Relaxed structures: InGa3Al3As7

One point defect at a time was put into InGa3Al3As7: Al-on-Ga antisite (site 3 of 3); As vacancy (site 3 of 7). The perfect cell has 42 atoms. Its lattice was held, and the atoms relaxed.

InGa3Al3As7 (Cm), relaxed in r2SCAN:
{"group": "Cm", "cell": {"a": 7.022, "b": 4.054, "c": 23.334, "beta": 95.76}, "sites": [["Al", "2a", 0.0727, 0.5, 0.7181], ["Al", "2a", 0.2131, 0.5, 0.1393], ["Al", "2a", 0.4996, 0.5, 0.9988], ["As", "2a", 0.0374, 0.5, 0.6122], ["As", "2a", 0.1048, 0, 0.3142], ["As", "2a", 0.1778, 0.5, 0.0333], ["As", "2a", 0.2507, 0, 0.7522], ["As", "2a", 0.3241, 0.5, 0.4725], ["As", "2a", 0.3912, 0, 0.1735], ["As", "2a", 0.4643, 0.5, 0.893], ["Ga", "2a", 0.286, 0, 0.8581], ["Ga", "2a", 0.3592, 0.5, 0.5775], ["Ga", "2a", 0.4266, 0, 0.2795], ["In", "2a", 0.1425, 0, 0.4277]]}

InGa3Al3As7 (Cm), relaxed in PBEsol:
{"group": "Cm", "cell": {"a": 7.013, "b": 4.049, "c": 23.292, "beta": 95.76}, "sites": [["Al", "2a", 0.0726, 0.5, 0.718], ["Al", "2a", 0.2131, 0.5, 0.1395], ["Al", "2a", 0.4996, 0.5, 0.9988], ["As", "2a", 0.0374, 0.5, 0.6119], ["As", "2a", 0.1049, 0, 0.3144], ["As", "2a", 0.1778, 0.5, 0.0333], ["As", "2a", 0.2507, 0, 0.7522], ["As", "2a", 0.324, 0.5, 0.4723], ["As", "2a", 0.3912, 0, 0.1738], ["As", "2a", 0.4643, 0.5, 0.8929], ["Ga", "2a", 0.286, 0, 0.8581], ["Ga", "2a", 0.3591, 0.5, 0.5774], ["Ga", "2a", 0.4267, 0, 0.2798], ["In", "2a", 0.1425, 0, 0.4276]]}

A neutral Al-on-Ga antisite (site 3 of 3) in InGa3Al3As7 (Cm), 42-atom cell, relaxed in r2SCAN:
42
Lattice="-6.0809 -3.5108 0 6.0809 -3.5108 0 2.027 1.1703 23.2162" pbc="T T T"
As -4.054 -2.341 0.772
As 0 -2.341 0.772
As 4.054 -2.34 0.772
Al -4.053 -2.34 3.234
Al -0.001 -2.34 3.234
Al 4.054 -2.342 3.234
As 0 -4.681 4.03
As -2.027 -1.17 4.035
As 2.027 -1.17 4.03
Ga 0 -4.681 6.493
Al -2.027 -1.17 6.493
Ga 2.027 -1.17 6.493
As -2.027 -3.511 7.294
As 2.027 -3.511 7.294
As 0 0 7.294
In -2.027 -3.513 9.93
In 2.025 -3.509 9.93
In 0.002 0.001 9.93
As -4.052 -2.34 10.968
As -0.001 -2.34 10.968
As 4.054 -2.342 10.968
Ga -4.054 -2.34 13.406
Ga 0 -2.34 13.406
Ga 4.054 -2.341 13.406
As 0 -4.681 14.212
As -2.027 -1.17 14.212
As 2.027 -1.17 14.212
Al 0 -4.681 16.672
Al -2.027 -1.17 16.672
Al 2.027 -1.17 16.672
As -2.027 -3.511 17.463
As 2.027 -3.511 17.463
As 0 0 17.463
Ga -2.027 -3.511 19.921
Ga 2.027 -3.511 19.921
Ga 0 0 19.921
As -4.054 -2.341 20.732
As 0 -2.341 20.732
As 4.054 -2.341 20.732
Al -4.054 -2.341 23.188
Al 0 -2.34 23.188
Al 4.054 -2.341 23.188

A neutral Al-on-Ga antisite (site 3 of 3) in InGa3Al3As7 (Cm), 42-atom cell, relaxed in PBEsol:
42
Lattice="-6.0736 -3.5066 0 6.0736 -3.5066 0 2.0245 1.1689 23.174" pbc="T T T"
As -4.05 -2.338 0.771
As 0 -2.338 0.771
As 4.049 -2.337 0.771
Al -4.048 -2.337 3.231
Al 0 -2.337 3.231
Al 4.049 -2.338 3.231
As 0 -4.675 4.028
As -2.024 -1.169 4.03
As 2.025 -1.169 4.028
Ga 0 -4.676 6.486
Al -2.025 -1.169 6.488
Ga 2.024 -1.169 6.486
As -2.025 -3.51 7.285
As 2.021 -3.505 7.285
As 0.002 0.001 7.285
In -2.024 -3.509 9.91
In 2.023 -3.505 9.91
In 0.003 0.001 9.91
As -4.047 -2.337 10.945
As -0.001 -2.337 10.945
As 4.049 -2.339 10.945
Ga -4.049 -2.338 13.38
Ga 0 -2.338 13.38
Ga 4.049 -2.338 13.38
As 0 -4.676 14.18
As -2.025 -1.169 14.181
As 2.024 -1.169 14.18
Al 0 -4.675 16.639
Al -2.024 -1.169 16.64
Al 2.025 -1.169 16.639
As -2.024 -3.506 17.431
As 2.025 -3.506 17.431
As 0 0 17.431
Ga -2.025 -3.507 19.886
Ga 2.024 -3.507 19.886
Ga 0 0 19.886
As -4.049 -2.338 20.691
As 0 -2.338 20.691
As 4.049 -2.338 20.691
Al -4.049 -2.338 23.146
Al 0 -2.337 23.146
Al 4.049 -2.338 23.146

A neutral As vacancy (site 3 of 7) in InGa3Al3As7 (Cm), 42-atom cell, relaxed in r2SCAN:
41
Lattice="-6.0809 -3.5108 0 6.0809 -3.5108 0 2.027 1.1703 23.2162" pbc="T T T"
As -0.032 -2.359 0.741
As 1.998 -5.867 0.753
As 4.026 -2.358 0.753
Al -4.061 -2.345 3.232
Al -0.006 -2.344 3.227
Al 4.047 -2.344 3.232
As -0.005 -4.683 4.043
As -2.031 -1.173 4.043
As 2.026 -1.171 4.051
Ga 0.011 -4.668 6.521
Ga -2.01 -1.168 6.521
Ga 2.05 -1.157 6.537
As 2.041 -3.504 7.342
As 6.094 -3.502 7.342
As -1.993 -3.491 7.373
In -1.902 -3.439 10.049
In 2.038 -3.44 9.997
In 0.067 -0.026 9.997
As -3.997 -2.317 11.019
As 4.103 -2.303 11.019
As 0.109 -2.278 11.234
Ga -3.988 -2.327 13.454
Ga 4.099 -2.29 13.454
Ga 0.387 -2.117 13.772
As 0.046 -4.629 14.214
As -1.959 -1.156 14.214
Al 1.881 -1.254 16.315
Al -0.076 -4.74 16.646
Al 3.964 -4.718 16.646
As -2.173 -3.595 17.31
As 1.939 -3.518 17.38
As -0.05 -0.073 17.38
Ga -2.119 -3.564 19.804
Ga 1.973 -3.507 19.851
Ga -0.023 -0.049 19.851
As 1.98 -5.864 20.668
As -0.076 -2.385 20.664
As 4.019 -2.375 20.668
Al -0.04 -2.364 23.141
Al 4.026 -2.358 23.144
Al 8.079 -2.356 23.144

A neutral As vacancy (site 3 of 7) in InGa3Al3As7 (Cm), 42-atom cell, relaxed in PBEsol (doubtful: this method may have relaxed the cell to another structure than the given one):
41
Lattice="-6.0736 -3.5066 0 6.0736 -3.5066 0 2.0245 1.1689 23.174" pbc="T T T"
As -4.05 -2.34 0.743
As -0.001 -2.338 0.72
As 4.046 -2.338 0.743
Al -4.05 -2.341 3.221
Al 0.002 -2.337 3.207
Al 4.046 -2.337 3.221
As -0.001 -4.673 4.035
As -2.023 -1.17 4.035
As 2.022 -1.17 4.051
Ga 0 -4.673 6.51
Ga -2.023 -1.17 6.51
Ga 2.023 -1.17 6.533
As -2.016 -3.502 7.35
As 2.025 -3.518 7.35
As 6.064 -3.5 7.35
In -2.029 -3.509 10.003
In 2.026 -3.498 10.003
In 0.008 -0.003 10.003
As -4.048 -2.361 11.129
As 0.022 -2.325 11.13
As 4.03 -2.325 11.129
Ga -4.046 -2.61 13.638
Ga 0.236 -2.201 13.64
Ga 3.815 -2.199 13.638
As 0.003 -4.675 14.155
As 4.051 -4.673 14.155
Al 2.024 -1.169 16.203
Al 0 -4.676 16.593
Al -2.025 -1.169 16.593
As -2.081 -3.539 17.298
As 2.024 -3.442 17.297
As 0.056 -0.033 17.297
Ga -2.065 -3.53 19.773
Ga 2.024 -3.461 19.772
Ga 0.039 -0.023 19.772
As 2.023 -5.817 20.604
As -0.024 -2.351 20.604
As 4.072 -2.352 20.604
Al 2.022 -5.837 23.081
Al -0.008 -2.342 23.08
Al 4.054 -2.343 23.081
